Crystal record: CaTi2N3 (Immm)

The starting structure is a calculated one from the Alexandria database (agm005852067).

How was it computed?
Structure relaxed by r2SCAN in our DFT code. Relaxed separately: the hybrid HSE06 (our DFT code).

Computing times, on virtual CPUs of a shared AMD EPYC server
Method | k-points | One run
r2SCAN (our DFT code) | 12×12×12 | 61 s on 1 CPU
TM (VASP) | 12×12×12 | not given
r2SCAN+SOC (our DFT code) | 12×12×12 | 87 s on 4 CPUs
HSE03 (our DFT code) | 10×10×10 | 33 s on 6 CPUs
HSE06 (our DFT code) | 10×10×10 | 34 s on 6 CPUs
PBEsol+DMFT (w2dynamics) | 10×10×10 | not given
One run is the wall time to compute the 6-atom cell from scratch, at fixed geometry with those k-points, plus any analysis of its bands, orbitals and charges, which differs between methods. DMFT's k-points and times are for primitive cells, which can have fewer atoms, and one run covers its bands and all the iterations of its loop.

The plasma energy is the unscreened one, from the bands' slopes on the Fermi surface, which was sampled on a fine grid of its own, and not on the k-mesh. It is not the plasmon's energy, which is shifted by transitions between bands. Among metals that have been measured, Drude fits to optical data mostly come within 10% of such values for simple and noble metals. They are up to about 40% lower for transition metals and their compounds, and lower still for strongly correlated ones. The mean over directions is a root mean square. The resistivity is only the part that phonons cause in a perfect, ordered crystal, by the Boltzmann equation with harmonic phonons and no thermal expansion. In tests, half of 74 compounds measured 1.1 to 2 times r2SCAN's value, or 1.2 to 2.1 times PBEsol's, in part from their defects. A quarter measured more, carbides often several times as much, and a few about a third less than was computed. The mean over directions is the inverse of the mean conductivity, and is near a polycrystal's value. HSE06 tends to make a metal's bands too wide and its moments too large, so a GGA is often nearer to measurement.

Where are the atoms?
data_CaTi2N3
_symmetry_space_group_name_H-M 'Immm'
_symmetry_Int_Tables_number 71
_cell_length_a 3.327
_cell_length_b 4.155
_cell_length_c 10.289
_cell_angle_alpha 90
_cell_angle_beta 90
_cell_angle_gamma 90
loop_
_atom_site_label
_atom_site_fract_x
_atom_site_fract_y
_atom_site_fract_z
N1 0 0 0.5
N2 0.5 0 0.2025
Ca1 0 0 0
Ti1 0 0 0.3122

What does the calculation predict?
Property | r2SCAN | HSE06
Formation energy (eV/atom) | −1.718 | −1.575
Volume per atom (Å³) | 11.85 | 11.72
Resistivity from phonons at 300 K (mean over directions), in μΩ cm | 48.1 | n/a
Drude plasma energy (mean over directions), in eV | 2.89 | n/a

It has no band gap in r2SCAN, and the states at the Fermi level are mainly Ti d. It has none in HSE03 or HSE06 either. Dynamical mean-field theory (PBEsol+DMFT in w2dynamics; U = 4.6 eV and J = 0.57 eV on Ti d; a static U of 6 eV on N p) describes the paramagnet at 600 K. Such results depend on U and J, and some true Mott insulators stay metals. The paramagnet is a Fermi liquid. It has a mass enhancement of 1.1 and no large unscreened d moment.

What is known of its stability?
At 0 K, r2SCAN finds no imaginary vibration in a supercell of 384 atoms.